Relaxed structures: MnSnS3

In MnSnS3, the spins of the Mn atoms were started parallel, alternating in sign from one plane of Mn to the next, or absent. Indices refer to the conventional cell of the ordered crystal (P21/m). The atoms, the lattice and the sizes of the moments relaxed in each state.

MnSnS3 (P21/m), spins ferromagnetic, relaxed in rev-vdW-DF2 (VASP):
{"group": "P2_1/m", "cell": {"a": 7.205, "b": 3.622, "c": 9.049, "beta": 102.4}, "sites": [["Mn", "2e", 0.1686, 0.75, 0.1275], ["S", "2e", 0.0439, 0.75, 0.8497], ["S", "2e", 0.2567, 0.25, 0.5081], ["S", "2e", 0.378, 0.25, 0.1258], ["Sn", "2e", 0.3042, 0.75, 0.6926]]}

MnSnS3 (started in P21/m), spins alternating (010) planes, relaxed in rev-vdW-DF2 (VASP):
{"group": "Pm", "cell": {"a": 7.231, "b": 3.632, "c": 9.031, "beta": 104.5}, "sites": [["Mn", "1a", 0.1465, 0, 0.0943], ["Mn", "1b", 0.8534, 0.5, 0.9056], ["S", "1a", 0.0264, 0, 0.8282], ["S", "1a", 0.6378, 0, 0.902], ["S", "1a", 0.7237, 0, 0.47], ["S", "1b", 0.2766, 0.5, 0.53], ["S", "1b", 0.362, 0.5, 0.0983], ["S", "1b", 0.9735, 0.5, 0.1717], ["Sn", "1a", 0.3207, 0, 0.714], ["Sn", "1b", 0.6793, 0.5, 0.286]]}
